Relaxed structures: Al4Se3S

In Al4Se3S, one Al atom in 16 (site 1 of 4) was replaced by Si, Ga or Pb. All runs used one cell of 32 atoms, in which the atoms and the lattice relaxed.

Al4Se3S (R3m), relaxed in vdW-DF-cx (SIESTA):
{"group": "R3m", "cell": {"a": 3.708, "c": 48.718}, "sites": [["Al", "3a", 0, 0, 0.4472], ["Al", "3a", 0, 0, 0.5003], ["Al", "3a", 0, 0, 0.9445], ["Al", "3a", 0, 0, 0.9975], ["S", "3a", 0, 0, 0.1883], ["Se", "3a", 0, 0, 0.0891], ["Se", "3a", 0, 0, 0.5864], ["Se", "3a", 0, 0, 0.689]]}

Ga substituting for Al (site 1 of 4) in Al4Se3S (R3m), 1 in 16, relaxed in PBE+D3(BJ) (GPAW) (doubtful):
{"group": "R3m", "cell": {"a": 7.382, "c": 48.321}, "sites": [["Al", "3a", 0, 0, 0.0012], ["Al", "3a", 0, 0, 0.4997], ["Al", "3a", 0, 0, 0.5528], ["Al", "9b", 0.0006, 0.5003, 0.4997], ["Al", "9b", 0.0007, 0.5004, 0.5528], ["Al", "9b", 0.002, 0.501, 0.0029], ["Al", "9b", 0.1672, 0.3343, 0.3892], ["Ga", "3a", 0, 0, 0.053], ["S", "3a", 0, 0, 0.8121], ["S", "9b", 0, 0.5, 0.8124], ["Se", "3a", 0, 0, 0.3109], ["Se", "3a", 0, 0, 0.4136], ["Se", "3a", 0, 0, 0.911], ["Se", "9b", 0.0001, 0.5001, 0.9108], ["Se", "9b", 0.0023, 0.5012, 0.3111], ["Se", "9b", 0.1676, 0.3351, 0.7467]]}

Ga substituting for Al (site 1 of 4) in Al4Se3S (R3m), 1 in 16, relaxed in vdW-DF-cx (SIESTA):
{"group": "R3m", "cell": {"a": 7.422, "c": 48.611}, "sites": [["Al", "3a", 0, 0, 0.0015], ["Al", "3a", 0, 0, 0.4996], ["Al", "3a", 0, 0, 0.5528], ["Al", "9b", 0.0004, 0.5002, 0.4995], ["Al", "9b", 0.0005, 0.5003, 0.5528], ["Al", "9b", 0.0022, 0.5011, 0.003], ["Al", "9b", 0.167, 0.334, 0.3894], ["Ga", "3a", 0, 0, 0.0532], ["S", "3a", 0, 0, 0.8115], ["S", "9b", 0.0001, 0.5, 0.8117], ["Se", "3a", 0, 0, 0.3109], ["Se", "3a", 0, 0, 0.4139], ["Se", "3a", 0, 0, 0.9111], ["Se", "9b", 0.0001, 0.5, 0.911], ["Se", "9b", 0.0019, 0.5009, 0.3112], ["Se", "9b", 0.1677, 0.3354, 0.7469]]}
